Relaxed structures: Cd5HgSSe5

In Cd5HgSSe5, one Cd atom in 10 (site 2 of 3) was replaced by Li, Mg or Al. All runs used one cell of 24 atoms, in which the atoms and the lattice relaxed.

Cd5HgSSe5 (R3), relaxed in HISS (our DFT code):
{"group": "R3", "cell": {"a": 7.435, "c": 21.018}, "sites": [["Cd", "3a", 0, 0, 0.1646], ["Cd", "3a", 0, 0, 0.5035], ["Cd", "9b", 0.0124, 0.6704, 0.332], ["Hg", "3a", 0, 0, 0.8362], ["S", "3a", 0, 0, 0.625], ["Se", "3a", 0, 0, 0.2906], ["Se", "3a", 0, 0, 0.9616], ["Se", "9b", 0.0012, 0.6646, 0.1248]]}

Cd5HgSSe5 (R3), relaxed in rev-vdW-DF2 (CP2K):
{"group": "R3", "cell": {"a": 7.535, "c": 21.36}, "sites": [["Cd", "3a", 0, 0, 0.1637], ["Cd", "3a", 0, 0, 0.5038], ["Cd", "9b", 0.0142, 0.6722, 0.3321], ["Hg", "3a", 0, 0, 0.8375], ["S", "3a", 0, 0, 0.6247], ["Se", "3a", 0, 0, 0.2896], ["Se", "3a", 0, 0, 0.9632], ["Se", "9b", 0.0015, 0.6708, 0.4577]]}

Li substituting for Cd (site 2 of 3) in Cd5HgSSe5 (R3), 1 in 10, relaxed in r2SCAN (our DFT code):
24
Lattice="-3.6981 -6.4096 -0.0027 7.3954 0.0005 0.0017 -3.6946 -2.1332 14.0925" pbc="T T T"
Cd 4.908 -4.196 0.017
Cd 1.31 -2.155 0.006
Cd 4.874 -0.059 0.019
Se -3.696 -6.412 0.844
Se 0.001 -4.271 0.918
S 3.695 -2.138 0.898
Hg -3.648 -6.489 3.518
Cd 3.668 -2.146 3.457
Cd 0.027 -4.25 3.583
Se 1.239 -6.443 4.435
Se -2.479 -4.271 4.436
Se 1.276 -2.153 4.535
Li 1.185 -1.977 7.113
Cd 1.306 -6.444 7.152
Cd -2.539 -4.321 7.152
Se 0.039 -4.192 7.762
S -3.683 -6.437 7.918
Se 3.606 -2.129 7.907
Hg 0.007 -4.272 10.342
Cd -3.694 -6.409 10.425
Cd 3.704 -2.133 10.513
Se -2.447 -4.288 11.448
Se 1.243 -6.386 11.456
Se 1.215 -2.136 11.464

Li substituting for Cd (site 2 of 3) in Cd5HgSSe5 (R3), 1 in 10, relaxed in PBEsol (our DFT code):
24
Lattice="-3.6665 -6.3561 -0.0102 7.3343 -0.0007 0.0005 -3.6661 -2.097 13.9535" pbc="T T T"
Cd 4.865 -4.163 0.014
Cd 1.301 -2.135 0.003
Cd 4.836 -0.061 0.014
Se -3.665 -6.361 0.834
Se 0.003 -4.238 0.9
S 3.666 -2.121 0.886
Cd 3.638 -2.131 3.421
Hg -3.616 -6.437 3.486
Cd 0.031 -4.215 3.54
Se 1.23 -6.392 4.384
Se -2.454 -4.237 4.388
Se 1.269 -2.143 4.501
Cd 1.291 -6.377 7.072
Cd -2.514 -4.272 7.076
Li 1.163 -1.941 7.05
Se 0.04 -4.143 7.676
S -3.659 -6.364 7.834
Se 3.568 -2.102 7.813
Hg 0.008 -4.219 10.245
Cd -3.667 -6.334 10.319
Cd 3.675 -2.098 10.399
Se 1.23 -6.319 11.335
Se -2.427 -4.234 11.328
Se 1.206 -2.101 11.342

Li substituting for Cd (site 2 of 3) in Cd5HgSSe5 (R3), 1 in 10, relaxed in rev-vdW-DF2 (CP2K):
24
Lattice="-3.727 -6.4577 -0.003 7.4528 0.0007 -0.0001 -3.727 -2.1466 14.2495" pbc="T T T"
Cd 4.949 -4.221 0.013
Cd 1.319 -2.175 -0.002
Cd 4.906 -0.055 0.017
Se -3.725 -6.459 0.846
Se 0.001 -4.299 0.945
S 3.721 -2.152 0.907
Hg -3.672 -6.546 3.547
Cd 3.691 -2.161 3.484
Cd 0.031 -4.275 3.637
Se 1.245 -6.497 4.49
Se -2.499 -4.297 4.493
Se 1.298 -2.173 4.624
Cd 1.311 -6.498 7.228
Cd -2.565 -4.354 7.23
Li 1.185 -1.981 7.203
Se 0.044 -4.207 7.825
S -3.712 -6.495 8
Se 3.607 -2.146 7.99
Hg 0.01 -4.301 10.445
Cd -3.724 -6.457 10.527
Cd 3.733 -2.146 10.62
Se 1.257 -6.435 11.584
Se -2.471 -4.322 11.573
Se 1.225 -2.145 11.595

Mg substituting for Cd (site 2 of 3) in Cd5HgSSe5 (R3), 1 in 10, relaxed in r2SCAN (our DFT code):
24
Lattice="-3.73 -6.4535 -0.0001 7.4542 0.0034 0.0011 -3.7261 -2.1531 14.0386" pbc="T T T"
Cd 4.953 -4.214 0.027
Cd 1.322 -2.179 0.004
Cd 4.904 -0.053 0.053
Se -3.724 -6.457 0.799
Se -0.002 -4.29 0.917
S 3.717 -2.152 0.889
Hg -3.712 -6.474 3.451
Cd 3.71 -2.152 3.451
Cd 0.008 -4.284 3.579
Se 1.242 -6.476 4.393
Se -2.503 -4.291 4.402
Se 1.268 -2.142 4.476
Cd 1.315 -6.484 7.053
Cd -2.555 -4.359 7.061
Mg 1.211 -2.057 7.062
Se 0.022 -4.255 7.78
S -3.706 -6.506 7.872
Se 3.662 -2.147 7.897
Cd -3.724 -6.464 10.437
Hg 0.014 -4.292 10.432
Cd 3.723 -2.146 10.556
Se 1.264 -6.442 11.403
Se -2.482 -4.326 11.385
Se 1.229 -2.137 11.432

Mg substituting for Cd (site 2 of 3) in Cd5HgSSe5 (R3), 1 in 10, relaxed in PBEsol (our DFT code):
24
Lattice="-3.6994 -6.4023 -0.0019 7.3951 0.0021 0 -3.6981 -2.1308 13.9225" pbc="T T T"
Cd 4.913 -4.182 0.027
Cd 1.313 -2.163 0.01
Cd 4.865 -0.055 0.045
Se -3.695 -6.406 0.79
Se -0.001 -4.26 0.907
S 3.69 -2.135 0.877
Hg -3.683 -6.422 3.421
Cd 3.685 -2.135 3.414
Cd 0.008 -4.253 3.546
Se 1.234 -6.426 4.353
Se -2.483 -4.258 4.36
Se 1.261 -2.126 4.425
Cd 1.304 -6.431 6.991
Cd -2.537 -4.321 6.998
Mg 1.198 -2.034 7.009
Se 0.014 -4.232 7.715
S -3.687 -6.435 7.813
Se 3.647 -2.129 7.837
Hg 0.011 -4.255 10.347
Cd -3.697 -6.404 10.353
Cd 3.697 -2.126 10.474
Se 1.253 -6.385 11.31
Se -2.461 -4.287 11.297
Se 1.217 -2.116 11.33

Mg substituting for Cd (site 2 of 3) in Cd5HgSSe5 (R3), 1 in 10, relaxed in HISS (our DFT code):
24
Lattice="-3.7122 -6.4241 -0.0008 7.4195 0.0028 0.0005 -3.7095 -2.1411 13.9742" pbc="T T T"
Cd 4.925 -4.201 0.026
Cd 1.315 -2.163 0.008
Cd 4.888 -0.055 0.046
Se -3.706 -6.428 0.815
Se -0.001 -4.274 0.9
S 3.702 -2.142 0.882
Cd 3.695 -2.142 3.435
Hg -3.698 -6.442 3.451
Cd 0.007 -4.267 3.548
Se 1.239 -6.444 4.37
Se -2.491 -4.276 4.376
Se 1.257 -2.131 4.442
Cd 1.308 -6.447 7.018
Cd -2.535 -4.339 7.024
Mg 1.201 -2.047 7.029
S -3.691 -6.468 7.838
Se 0.021 -4.238 7.766
Se 3.653 -2.137 7.853
Cd -3.707 -6.432 10.393
Hg 0.01 -4.273 10.401
Cd 3.705 -2.136 10.499
Se 1.253 -6.409 11.347
Se -2.468 -4.302 11.334
Se 1.222 -2.131 11.371

Al substituting for Cd (site 2 of 3) in Cd5HgSSe5 (R3), 1 in 10, relaxed in r2SCAN (our DFT code):
24
Lattice="-3.7417 -6.4607 0.0156 7.461 0.013 0.0024 -3.7297 -2.1946 14.062" pbc="T T T"
Cd 4.966 -4.212 0.014
Cd 4.895 -0.043 0.148
Se -3.713 -6.478 0.779
S 3.692 -2.167 0.908
Se -0.009 -4.258 0.972
Hg -3.733 -6.435 3.416
Cd 3.703 -2.149 3.467
Cd -0.014 -4.276 3.631
Se 1.225 -6.477 4.408
Se -2.521 -4.283 4.446
Se 1.257 -2.124 4.622
Cd 1.306 -6.495 7.046
Al 1.223 -2.108 7.043
Cd -2.543 -4.374 7.086
S -3.622 -6.692 7.821
Se 0.099 -4.144 7.78
Se 3.517 -2.144 7.884
Cd -3.713 -6.567 10.451
Hg 0.049 -4.301 10.532
Cd 3.679 -2.178 10.615
Se -2.505 -4.385 11.322
Se 1.279 -6.503 11.389
Se 1.231 -2.157 11.537
Cd -2.41 -4.396 13.992

Al substituting for Cd (site 2 of 3) in Cd5HgSSe5 (R3), 1 in 10, relaxed in PBEsol (our DFT code):
24
Lattice="-3.7172 -6.4184 0.0106 7.4173 0.0099 0.0023 -3.7071 -2.1688 13.8784" pbc="T T T"
Cd 4.931 -4.192 0.019
Cd 4.874 -0.047 0.148
Se -3.691 -6.436 0.784
Se -0.008 -4.236 0.939
S 3.673 -2.154 0.882
Hg -3.715 -6.393 3.41
Cd 3.686 -2.137 3.419
Cd -0.009 -4.25 3.577
Se 1.217 -6.435 4.336
Se -2.498 -4.252 4.368
Se 1.252 -2.111 4.525
Cd 1.302 -6.45 6.955
Cd -2.527 -4.346 6.988
Al 1.212 -2.093 6.952
S -3.611 -6.625 7.717
Se 0.088 -4.135 7.69
Se 3.518 -2.134 7.775
Cd -3.69 -6.506 10.316
Hg 0.046 -4.261 10.409
Cd 3.664 -2.152 10.472
Se 1.273 -6.446 11.23
Se -2.486 -4.339 11.169
Se 1.229 -2.131 11.372
Cd -2.396 -4.348 13.82

Al substituting for Cd (site 2 of 3) in Cd5HgSSe5 (R3), 1 in 10, relaxed in rev-vdW-DF2 (CP2K):
24
Lattice="-3.772 -6.5112 0.0163 7.5225 0.0125 0.0027 -3.7598 -2.213 14.2178" pbc="T T T"
Cd 5.011 -4.236 0.014
Cd 4.928 -0.045 0.17
Se -3.74 -6.529 0.779
S 3.719 -2.187 0.924
Se -0.007 -4.284 0.989
Hg -3.756 -6.487 3.447
Cd 3.731 -2.17 3.502
Cd -0.011 -4.305 3.673
Se 1.238 -6.53 4.452
Se -2.54 -4.315 4.501
Se 1.269 -2.135 4.674
Cd 1.321 -6.558 7.117
Al 1.231 -2.122 7.123
Cd -2.576 -4.415 7.168
S -3.654 -6.751 7.913
Se 0.098 -4.185 7.857
Se 3.545 -2.164 7.98
Cd -3.744 -6.627 10.563
Hg 0.057 -4.326 10.624
Cd 3.704 -2.194 10.736
Se -2.523 -4.422 11.444
Se 1.291 -6.551 11.521
Se 1.24 -2.173 11.687
Cd -2.42 -4.434 14.135
